Relaxed structures: MgNi2In

Films of MgNi2In with (110) faces were cut to different thicknesses. Each has the bulk's composition, and bare surfaces. The in-plane lattice was held at the bulk's, and all atoms relaxed.

MgNi2In (Fm-3m), relaxed in LDA (SIESTA):
{"group": "Fm-3m", "cell": {"a": 6.042}, "sites": [["In", "4b", 0, 0, 0.5], ["Mg", "4a", 0, 0, 0], ["Ni", "8c", 0.25, 0.25, 0.25]]}

The (110) surface of MgNi2In (Fm-3m), 4.3 Å film, relaxed in r2SCAN (VASP):
8
Lattice="4.326 0 0 0 6.1179 0 0 0 15.1559" pbc="T T F"
Mg 2.163 3.059 6.159
In 2.163 0 6.289
Ni 0 1.336 6.866
Ni 0 4.782 6.866
Ni 2.163 1.723 8.29
Ni 2.163 4.394 8.29
In 0 3.059 8.867
Mg 0 0 8.997

The (110) surface of MgNi2In (Fm-3m), 4.3 Å film, relaxed in PBEsol (VASP):
8
Lattice="4.3117 0 0 0 6.0977 0 0 0 15.1559" pbc="T T F"
Mg 2.156 3.049 6.142
In 2.156 0 6.304
Ni 0 1.322 6.873
Ni 0 4.775 6.873
Ni 2.156 1.726 8.283
Ni 2.156 4.371 8.283
In 0 3.049 8.852
Mg 0 0 9.014

The (110) surface of MgNi2In (Fm-3m), 4.3 Å film, relaxed in LDA (SIESTA):
8
Lattice="4.2723 0 0 0 6.042 0 0 0 15.1559" pbc="T T F"
Mg 2.136 3.021 6.157
In 2.136 0 6.287
Ni 0 1.319 6.898
Ni 0 4.723 6.898
Ni 2.136 1.702 8.258
Ni 2.136 4.34 8.258
In 0 3.021 8.869
Mg 0 0 8.998

The (110) surface of MgNi2In (Fm-3m), 6.5 Å film, relaxed in r2SCAN (VASP):
12
Lattice="4.326 0 0 0 6.1179 0 0 0 17.3119" pbc="T T F"
In 2.163 0 6.344
Mg 2.163 3.059 6.369
Ni 0 1.428 6.667
Ni 0 4.689 6.667
Mg 0 0 8.656
Ni 2.163 1.522 8.656
In 0 3.059 8.656
Ni 2.163 4.595 8.656
Ni 0 1.428 10.645
Ni 0 4.689 10.645
Mg 2.163 3.059 10.943
In 2.163 0 10.968

The (110) surface of MgNi2In (Fm-3m), 6.5 Å film, relaxed in PBEsol (VASP):
12
Lattice="4.3117 0 0 0 6.0977 0 0 0 17.3119" pbc="T T F"
Mg 2.156 3.049 6.349
In 2.156 0 6.373
Ni 0 1.432 6.667
Ni 0 4.666 6.667
Mg 0 0 8.656
Ni 2.156 1.536 8.656
In 0 3.049 8.656
Ni 2.156 4.562 8.656
Ni 0 1.432 10.645
Ni 0 4.666 10.645
In 2.156 0 10.939
Mg 2.156 3.049 10.963

The (110) surface of MgNi2In (Fm-3m), 6.5 Å film, relaxed in LDA (SIESTA):
12
Lattice="4.2723 0 0 0 6.042 0 0 0 17.3119" pbc="T T F"
In 2.136 0 6.375
Mg 2.136 3.021 6.379
Ni 0 1.415 6.699
Ni 0 4.627 6.699
Mg 0 0 8.656
Ni 2.136 1.504 8.656
In 0 3.021 8.656
Ni 2.136 4.538 8.656
Ni 0 1.415 10.613
Ni 0 4.627 10.613
In 2.136 0 10.937
Mg 2.136 3.021 10.933

The (110) surface of MgNi2In (Fm-3m), 8.6 Å film, relaxed in r2SCAN (VASP):
16
Lattice="4.326 0 0 0 6.1179 0 0 0 19.4678" pbc="T T F"
In 2.163 0 6.224
Mg 2.163 3.059 6.361
Ni 0 1.328 6.727
Ni 0 4.79 6.727
Ni 2.163 1.464 8.531
Ni 2.163 4.654 8.531
In 0 3.059 8.638
Mg 0 0 8.84
Mg 2.163 3.059 10.627
In 2.163 0 10.83
Ni 0 1.595 10.936
Ni 0 4.523 10.936
Ni 2.163 1.731 12.741
Ni 2.163 4.387 12.741
Mg 0 0 13.107
In 0 3.059 13.244

The (110) surface of MgNi2In (Fm-3m), 8.6 Å film, relaxed in PBEsol (VASP):
16
Lattice="4.3117 0 0 0 6.0977 0 0 0 19.4678" pbc="T T F"
In 2.156 0 6.245
Mg 2.156 3.049 6.349
Ni 0 1.328 6.737
Ni 0 4.769 6.737
Ni 2.156 1.465 8.52
Ni 2.156 4.633 8.52
In 0 3.049 8.65
Mg 0 0 8.85
Mg 2.156 3.049 10.618
In 2.156 0 10.818
Ni 0 1.584 10.948
Ni 0 4.514 10.948
Ni 2.156 1.721 12.73
Ni 2.156 4.377 12.73
Mg 0 0 13.118
In 0 3.049 13.223

The (110) surface of MgNi2In (Fm-3m), 8.6 Å film, relaxed in LDA (SIESTA):
16
Lattice="4.2723 0 0 0 6.042 0 0 0 19.4678" pbc="T T F"
In 2.136 0 6.26
Mg 2.136 3.021 6.384
Ni 0 1.318 6.778
Ni 0 4.724 6.778
Ni 2.136 1.452 8.538
Ni 2.136 4.59 8.538
In 0 3.021 8.672
Mg 0 0 8.851
Mg 2.136 3.021 10.617
In 2.136 0 10.796
Ni 0 1.569 10.93
Ni 0 4.473 10.93
Ni 2.136 1.703 12.69
Ni 2.136 4.339 12.69
Mg 0 0 13.084
In 0 3.021 13.208
